Trigonal K6OSeS from first principles

K6OSeS was modelled from K6OSe2 (P-3m1) by making a 2 + 2 superlattice of Se and S (0001) planes (on the ordered crystal's own axes).

VASP relaxed the cell in r2SCAN, with PBE PAW potentials (O, S, K_sv, Se), a 520 eV cutoff, Gaussian smearing of 0.02 eV. That geometry also served for the hybrid HSE06 (VASP).

Computing times, on virtual CPUs of a shared Intel Xeon server
Method | k-points | One run
r2SCAN (VASP) | 3×3×2 | 4.9 min on 2 CPUs
CAM-B3LYP (VASP) | 2×2×1 | 6.7 min on 2 CPUs
HSE06 (VASP) | 2×2×2 | 10 min on 12 CPUs
HSE06+BSE (VASP) | 4×4×2 | 59 min on 16 CPUs
One run is the wall time to compute the 18-atom cell from scratch, at fixed geometry with those k-points, plus any analysis of its bands, orbitals and charges, which differs between methods. Semilocal runs correct the energies, forces and stresses of HSE06 (VASP) for a coarse k-mesh, and a single run's time leaves them out. The time of a method with +BSE in its name includes its semilocal bands and screening, but not the run whose gap it borrows.

A machine-learned potential finds that this structure, once disturbed, distorts and gains at least 16 meV per atom. The formation energy's elemental references include the S8 molecule. Optical values are for the mean permittivity over polarisations, from direct transitions, broadened by 0.1 eV or more, and lack excitons, local fields and phonons. They have a k-mesh of their own (4×4×4), which can leave them a few per cent off. For HSE06 they come from the transitions of r2SCAN, all moved by the difference between the direct gaps, which can jump by a few tenths of an eV where that gap changes its k-point or its bands. The onset of absorption is not the band gap. In tests on known crystals, it was typically 23% too low in PBEsol and 8% too low in r2SCAN, but 9% too high with the hybrid HSE06. The HSE06 k-mesh is coarse, which can put its gap about 0.05 eV off.

Band gap (eV): r2SCAN gives 2.22, HSE06 gives 2.92
Formation energy (eV/atom): r2SCAN gives −1.228
Volume per atom (Å³): r2SCAN gives 27.63
Onset of strong absorption (10 per μm), in eV: r2SCAN gives 3.35, HSE06 gives 3.96

In r2SCAN the gap is direct in this ordered cell; the valence edge is mainly O p. CAM-B3LYP typically makes a semiconductor's gap 2.5 eV too wide. The hybrid CAM-B3LYP in the program VASP disagrees on the band gap, giving 5.71 eV. Excitons were added by the Bethe-Salpeter equation (HSE06+BSE, in VASP), on r2SCAN bands moved rigidly to the gap of HSE06. A supercell's folded zone can make an indirect gap and its exciton count as direct. In tests, such excitons' binding energies lay 10 to 90% above those of published calculations. The ions are held still. In a polar crystal their screening weakens the real binding, at times severalfold if it is well under 1 eV. HSE06's gap is often 1 to 3 eV too narrow in a wide-gap crystal, and about 1 eV in a thin film, which puts the excitons too low by as much, and an index up to 15% too high. In HSE06+BSE, the lowest direct exciton's binding energy is 0.77 eV and the lowest bright exciton's energy is 2.16 eV. The binding energy counts from the smallest direct gap, and that exciton is bright.

At 0 K, PBEsol in the program VASP finds it unstable, with imaginary vibration at the zone centre (down to 50i cm⁻¹).

The crystal is trigonal (P-3m1). Its primitive cell in POSCAR format:
K6OSeS
1.0
7.298 0 0
-3.649 6.3202 0
0 0 10.7813
O K S Se
2 12 2 2
Direct
0 0 0
0 0 0.5
0.8238 0.6477 0.1194
0.8218 0.6436 0.6125
0.1782 0.3564 0.3875
0.1762 0.3523 0.8806
0.3523 0.1762 0.1194
0.3564 0.1782 0.6125
0.6436 0.8218 0.3875
0.6477 0.8238 0.8806
0.8238 0.1762 0.1194
0.8218 0.1782 0.6125
0.1782 0.8218 0.3875
0.1762 0.8238 0.8806
0.6667 0.3333 0.3719
0.3333 0.6667 0.6281
0.6667 0.3333 0.8688
0.3333 0.6667 0.1312